Relaxed structures: K3PtO2

Films of K3PtO2 with (100) faces were cut to different thicknesses. Each has the bulk's composition, and bare surfaces. Indices refer to the conventional cell of the ordered crystal (P42/mnm). The in-plane lattice was held at the bulk's, and all atoms relaxed.

The (100) surface of K3PtO2 (P42/mnm), 6.3 Å film, relaxed in PBE (VASP):
12
Lattice="6.2716 0 0 0 7.1313 0 0 0 18.8816" pbc="T T F"
O 4.5 3.566 6.97
K 3.386 0 7.244
K 6.255 1.987 8.132
K 6.255 5.144 8.132
Pt 3.047 3.566 8.195
O 4.78 0 9.27
O 1.645 3.566 9.612
Pt 6.183 0 10.687
K 3.119 1.579 10.75
K 3.119 5.553 10.75
K 0.25 3.566 11.638
O 1.364 0 11.912

The (100) surface of K3PtO2 (P42/mnm), 9.4 Å film, relaxed in PBE (VASP):
18
Lattice="6.2716 0 0 0 7.1313 0 0 0 22.0174" pbc="T T F"
O 4.925 3.566 6.988
K 3.636 0 7.479
K 0.297 1.893 8.038
K 0.297 5.239 8.038
Pt 3.39 3.566 8.102
O 1.876 3.566 9.341
O 5.13 0 9.395
Pt 0 0 11.009
K 3.136 1.718 11.009
K 0 3.566 11.009
K 3.136 5.413 11.009
O 1.141 0 12.622
O 4.395 3.566 12.677
Pt 2.882 3.566 13.915
K 5.975 1.893 13.98
K 5.975 5.239 13.98
K 2.636 0 14.538
O 1.347 3.566 15.029

The (100) surface of K3PtO2 (P42/mnm), 12.5 Å film, relaxed in PBE (VASP):
24
Lattice="6.2716 0 0 0 7.1313 0 0 0 25.1532" pbc="T T F"
O 4.652 3.566 6.931
K 3.373 0 7.442
K 0.018 1.924 8.105
Pt 3.136 3.566 8.065
K 0.018 5.207 8.105
O 4.836 0 9.412
O 1.669 3.566 9.362
Pt 6.141 0 10.906
K 3.115 1.766 10.91
K 3.115 5.365 10.91
K 0.084 3.566 11.329
O 1.199 0 12.33
O 4.335 3.566 12.823
K 3.22 0 13.824
K 6.251 1.8 14.244
Pt 3.005 3.566 14.247
K 6.251 5.332 14.244
O 1.7 3.566 15.741
O 4.805 0 15.791
K 3.154 1.641 17.048
K 3.154 5.49 17.048
Pt 0 0 17.088
K 0.238 3.566 17.711
O 1.516 0 18.222
